Relaxed structures: Ta2O5

In Ta2O5, a fraction x of the Ta atoms was replaced by Nb. Every composition used one cell of 14 atoms with 4 of these sites, and the atoms and the lattice relaxed.

Ta2O5 (Pbam), relaxed in BLYP (SIESTA):
{"group": "Pbam", "cell": {"a": 5.78, "b": 12.026, "c": 3.625}, "sites": [["O", "2b", 0, 0, 0.5], ["O", "4g", 0.2264, 0.388, 0], ["O", "4h", 0.0814, 0.2367, 0.5], ["Ta", "4h", 0.1648, 0.8595, 0.5]]}

Ta3NbO10 (Pm), relaxed in r2SCAN (VASP):
{"group": "Pm", "cell": {"a": 5.627, "b": 3.564, "c": 12.055, "beta": 90.02}, "sites": [["Nb", "1b", 0.1557, 0.5, 0.8592], ["O", "1a", 0.2269, 0, 0.3857], ["O", "1a", 0.2717, 0, 0.8848], ["O", "1a", 0.7272, 0, 0.1142], ["O", "1a", 0.7742, 0, 0.6151], ["O", "1b", 0.0004, 0.5, 0.0002], ["O", "1b", 0.101, 0.5, 0.2316], ["O", "1b", 0.3993, 0.5, 0.7307], ["O", "1b", 0.5013, 0.5, 0.4995], ["O", "1b", 0.6008, 0.5, 0.2683], ["O", "1b", 0.8996, 0.5, 0.7694], ["Ta", "1b", 0.3424, 0.5, 0.3589], ["Ta", "1b", 0.6574, 0.5, 0.641], ["Ta", "1b", 0.8421, 0.5, 0.1414]]}

Ta3NbO10 (Pm), relaxed in BLYP (SIESTA):
{"group": "Pm", "cell": {"a": 5.775, "b": 3.621, "c": 12.055, "beta": 90.07}, "sites": [["Nb", "1b", 0.1639, 0.5, 0.8604], ["O", "1a", 0.2254, 0, 0.3879], ["O", "1a", 0.2766, 0, 0.8888], ["O", "1a", 0.7252, 0, 0.112], ["O", "1a", 0.7754, 0, 0.6122], ["O", "1b", 0.0813, 0.5, 0.2365], ["O", "1b", 0.4192, 0.5, 0.7354], ["O", "1b", 0.5009, 0.5, 0.4993], ["O", "1b", 0.5811, 0.5, 0.2633], ["O", "1b", 0.9191, 0.5, 0.7637], ["O", "1b", 0.9983, 0.5, 0.0003], ["Ta", "1b", 0.335, 0.5, 0.3595], ["Ta", "1b", 0.6647, 0.5, 0.64], ["Ta", "1b", 0.834, 0.5, 0.1408]]}

TaNbO5 (Pmc21), relaxed in BLYP (SIESTA):
{"group": "Pmc2_1", "cell": {"a": 3.618, "b": 5.771, "c": 12.09}, "sites": [["Nb", "2b", 0.5, 0.0864, 0.3603], ["O", "2a", 0, 0.027, 0.8884], ["O", "2a", 0, 0.4741, 0.1124], ["O", "2b", 0.5, 0.1686, 0.7351], ["O", "2b", 0.5, 0.2525, 0.4995], ["O", "2b", 0.5, 0.3313, 0.2638], ["Ta", "2b", 0.5, 0.4153, 0.6404]]}

TaNb3O10 (Pm), relaxed in r2SCAN (VASP):
{"group": "Pm", "cell": {"a": 5.583, "b": 3.55, "c": 12.136, "beta": 90.01}, "sites": [["Nb", "1b", 0.345, 0.5, 0.6405], ["Nb", "1b", 0.6555, 0.5, 0.3592], ["Nb", "1b", 0.8453, 0.5, 0.8599], ["O", "1a", 0.2242, 0, 0.6159], ["O", "1a", 0.2772, 0, 0.1151], ["O", "1a", 0.724, 0, 0.884], ["O", "1a", 0.7746, 0, 0.3848], ["O", "1b", 0, 0.5, 0.0003], ["O", "1b", 0.1029, 0.5, 0.7714], ["O", "1b", 0.3961, 0.5, 0.2706], ["O", "1b", 0.4991, 0.5, 0.4994], ["O", "1b", 0.603, 0.5, 0.7285], ["O", "1b", 0.8958, 0.5, 0.2295], ["Ta", "1b", 0.1572, 0.5, 0.1411]]}

TaNb3O10 (Pm), relaxed in BLYP (SIESTA):
{"group": "Pm", "cell": {"a": 5.768, "b": 3.615, "c": 12.129, "beta": 90.07}, "sites": [["Nb", "1b", 0.3363, 0.5, 0.6395], ["Nb", "1b", 0.6642, 0.5, 0.3598], ["Nb", "1b", 0.8374, 0.5, 0.8609], ["O", "1a", 0.2216, 0, 0.6119], ["O", "1a", 0.2763, 0, 0.1128], ["O", "1a", 0.7219, 0, 0.8879], ["O", "1a", 0.7776, 0, 0.3881], ["O", "1b", 0.0019, 0.5, 0.0004], ["O", "1b", 0.0809, 0.5, 0.7652], ["O", "1b", 0.4181, 0.5, 0.2642], ["O", "1b", 0.4994, 0.5, 0.4992], ["O", "1b", 0.581, 0.5, 0.7345], ["O", "1b", 0.9182, 0.5, 0.235], ["Ta", "1b", 0.165, 0.5, 0.1406]]}

Nb2O5 (Pbam), relaxed in r2SCAN (VASP):
{"group": "Pbam", "cell": {"a": 5.564, "b": 12.175, "c": 3.544}, "sites": [["Nb", "4h", 0.155, 0.8597, 0.5], ["O", "2b", 0, 0, 0.5], ["O", "4g", 0.2226, 0.3841, 0], ["O", "4h", 0.1042, 0.2281, 0.5]]}

Nb2O5 (Pbam), relaxed in BLYP (SIESTA):
{"group": "Pbam", "cell": {"a": 5.766, "b": 12.173, "c": 3.613}, "sites": [["Nb", "4h", 0.1631, 0.8604, 0.5], ["O", "2b", 0, 0, 0.5], ["O", "4g", 0.2215, 0.3874, 0], ["O", "4h", 0.0818, 0.2343, 0.5]]}
